Relaxed structures: Sr2ScIr4Ge3

One point defect at a time was put into Sr2ScIr4Ge3: Sc-on-Ir antisite (site 1 of 3); Ir interstitial. The perfect cell has 30 atoms. Its lattice was held, and the atoms relaxed.

Sr2ScIr4Ge3 (P-4m2), relaxed in r2SCAN:
{"group": "P-4m2", "cell": {"a": 4.211, "c": 10.907}, "sites": [["Ge", "1b", 0.5, 0.5, 0], ["Ge", "2g", 0, 0.5, 0.3787], ["Ir", "1c", 0.5, 0.5, 0.5], ["Ir", "1d", 0, 0, 0.5], ["Ir", "2g", 0, 0.5, 0.143], ["Sc", "1a", 0, 0, 0], ["Sr", "2g", 0, 0.5, 0.7391]]}

Sr2ScIr4Ge3 (P-4m2), relaxed in PBEsol:
{"group": "P-4m2", "cell": {"a": 4.179, "c": 10.861}, "sites": [["Ge", "1b", 0.5, 0.5, 0], ["Ge", "2g", 0, 0.5, 0.3772], ["Ir", "1c", 0.5, 0.5, 0.5], ["Ir", "1d", 0, 0, 0.5], ["Ir", "2g", 0, 0.5, 0.1431], ["Sc", "1a", 0, 0, 0], ["Sr", "2g", 0, 0.5, 0.7393]]}

A neutral Sc-on-Ir antisite (site 1 of 3) in Sr2ScIr4Ge3 (P-4m2), 30-atom cell, relaxed in r2SCAN:
{"group": "C222", "cell": {"a": 5.955, "b": 17.865, "c": 10.907}, "sites": [["Ge", "2b", 0, 0.5, 0], ["Ge", "4g", 0, 0.1669, 0], ["Ge", "4k", 0.25, 0.25, 0.3815], ["Ge", "8l", 0.2314, 0.0874, 0.632], ["Ir", "2d", 0, 0, 0.5], ["Ir", "4h", 0, 0.1654, 0.5], ["Ir", "4h", 0, 0.3373, 0.5], ["Ir", "4k", 0.25, 0.25, 0.1431], ["Ir", "8l", 0.2475, 0.0843, 0.8599], ["Sc", "2a", 0, 0, 0], ["Sc", "2c", 0, 0.5, 0.5], ["Sc", "4g", 0, 0.3321, 0], ["Sr", "4k", 0.25, 0.25, 0.739], ["Sr", "8l", 0.2479, 0.4141, 0.2537]]}

A neutral Sc-on-Ir antisite (site 1 of 3) in Sr2ScIr4Ge3 (P-4m2), 30-atom cell, relaxed in PBEsol:
{"group": "C222", "cell": {"a": 5.91, "b": 17.731, "c": 10.861}, "sites": [["Ge", "2b", 0, 0.5, 0], ["Ge", "4g", 0, 0.1671, 0], ["Ge", "4k", 0.25, 0.25, 0.3796], ["Ge", "8l", 0.2321, 0.0873, 0.6329], ["Ir", "2d", 0, 0, 0.5], ["Ir", "4h", 0, 0.1655, 0.5], ["Ir", "4h", 0, 0.3372, 0.5], ["Ir", "4k", 0.25, 0.25, 0.1434], ["Ir", "8l", 0.2475, 0.0843, 0.8601], ["Sc", "2a", 0, 0, 0], ["Sc", "2c", 0, 0.5, 0.5], ["Sc", "4g", 0, 0.3321, 0], ["Sr", "4k", 0.25, 0.25, 0.7393], ["Sr", "8l", 0.2474, 0.4144, 0.2535]]}

A neutral Ir interstitial in Sr2ScIr4Ge3 (P-4m2), 30-atom cell, relaxed in r2SCAN:
31
Lattice="4.2107 4.2107 0 -8.4215 4.2107 0 0 0 10.907" pbc="T T T"
Sc -4.209 4.254 0.032
Sc 4.128 4.225 0.107
Sc 0.087 4.283 0.107
Ge -2.103 6.36 0.221
Ir -2.093 4.067 1.541
Ir -6.325 4.442 1.541
Ir -2.249 1.262 1.58
Ir 2.253 3.036 1.58
Sr 0.002 2.149 3.048
Sr -3.945 6.298 2.963
Sr -0.262 6.422 2.963
Ge -2.102 4.196 4.144
Ge -6.315 4.312 4.144
Ge 2.107 4.254 4.072
Ir -0.01 0.03 5.452
Ir -2.125 2.108 5.454
Ir 2.129 2.19 5.454
Ir -4.209 4.254 5.469
Ir 0.014 4.267 5.452
Ir -2.103 6.36 5.494
Ge 0.002 2.149 6.739
Ge -4.207 2.146 6.793
Ge -4.211 6.362 6.793
Sr -2.119 4.233 7.968
Sr -6.298 4.276 7.968
Sr 2.107 4.254 8.055
Ir 0.002 2.149 9.237
Ir -3.936 6.35 9.336
Ir -0.271 6.369 9.336
Ge -2.142 2.394 10.416
Ge -6.276 6.115 10.416

A neutral Ir interstitial in Sr2ScIr4Ge3 (P-4m2), 30-atom cell, relaxed in PBEsol:
31
Lattice="4.1791 4.1791 0 -8.3583 4.1791 0 0 0 10.8605" pbc="T T T"
Sc -4.177 4.222 0.033
Sc 0.098 4.234 0.113
Sc 4.085 4.211 0.113
Ge -2.088 6.312 0.243
Ir -2.074 4.034 1.538
Ir -6.28 4.41 1.538
Ir -2.226 1.265 1.587
Ir 2.23 3 1.587
Sr -3.912 6.249 2.95
Sr -0.263 6.375 2.95
Sr 0.002 2.133 3.048
Ge 2.092 4.222 4.02
Ge -2.087 4.163 4.107
Ge -6.267 4.282 4.107
Ir -0.012 0.026 5.424
Ir -2.115 2.087 5.426
Ir 2.119 2.179 5.426
Ir -4.177 4.222 5.445
Ir 0.016 4.239 5.424
Ir -2.088 6.312 5.466
Ge 0.002 2.133 6.714
Ge -4.178 2.131 6.785
Ge -4.177 6.313 6.785
Sr -6.252 4.244 7.928
Sr -2.102 4.201 7.928
Sr 2.092 4.222 8.018
Ir 0.002 2.133 9.193
Ir -3.889 6.309 9.304
Ir -0.286 6.315 9.304
Ge -2.138 2.375 10.357
Ge -6.216 6.07 10.357
